Computed properties of Ca4Cl5F3 (P-43m)

Ca4Cl5F3 was built from CaF2 (Fm-3m) by replacing 62.5% of the F by Cl in an ordered pattern.

How was it computed?
PBEsol: plane-wave DFT (VASP), gave the structure
HSE06@PBE: hybrid DFT (GPAW), at the PBEsol geometry
PET-MAD-S 1.6: machine-learned potential, relaxed for itself

Computing times, on virtual CPUs of a shared Intel Xeon server
Method | k-points | One run
PBEsol (VASP) | 5×5×5 | not given
r2SCAN (VASP) | 5×5×5 | not given
HSE06@PBE (GPAW) | 3×3×3 | 1.7 min on 4 CPUs
PET-MAD-S 1.6 | n/a | under 1 s on 1 CPU
One run is the wall time to compute the 12-atom cell from scratch, at fixed geometry with those k-points, plus any analysis of its bands, orbitals and charges, which differs between methods.

A machine-learned potential finds that this structure, once disturbed, distorts and gains at least 139 meV per atom.

Where are the atoms?
The crystal is cubic (P-43m). Its primitive cell in POSCAR format:
Ca4Cl5F3
1.0
0 0 6.2706
6.2706 0 0
0 6.2706 0
Cl F Ca
5 3 4
Direct
0.75 0.75 0.75
0.75 0.25 0.25
0.25 0.75 0.25
0.25 0.25 0.75
0.25 0.25 0.25
0.25 0.75 0.75
0.75 0.25 0.75
0.75 0.75 0.25
0.9932 0.9932 0.9932
0.9932 0.5068 0.5068
0.5068 0.9932 0.5068
0.5068 0.5068 0.9932

What does the calculation predict?
Property | PBEsol | HSE06@PBE | PET-MAD-S 1.6
Band gap (eV) | 5.10 | 6.59 | n/a
Formation energy (eV/atom) | −2.823 | n/a | −3.112
Volume per atom (Å³) | 20.55 | n/a | 21.05
Harmonic-mean electron mass (m_e) | 0.611 | n/a | n/a

In PBEsol the gap is direct in this ordered cell; the valence edge is mainly Cl p. r2SCAN in the program VASP disagrees on the harmonic-mean electron mass, giving 1.308 m_e. Local-orbital LDA in the program SIESTA disagrees on the harmonic-mean electron mass, giving 1.125 m_e.

What is known of its stability?
At 0 K, PBEsol finds it unstable, with imaginary vibration at the zone centre (down to 134i cm⁻¹).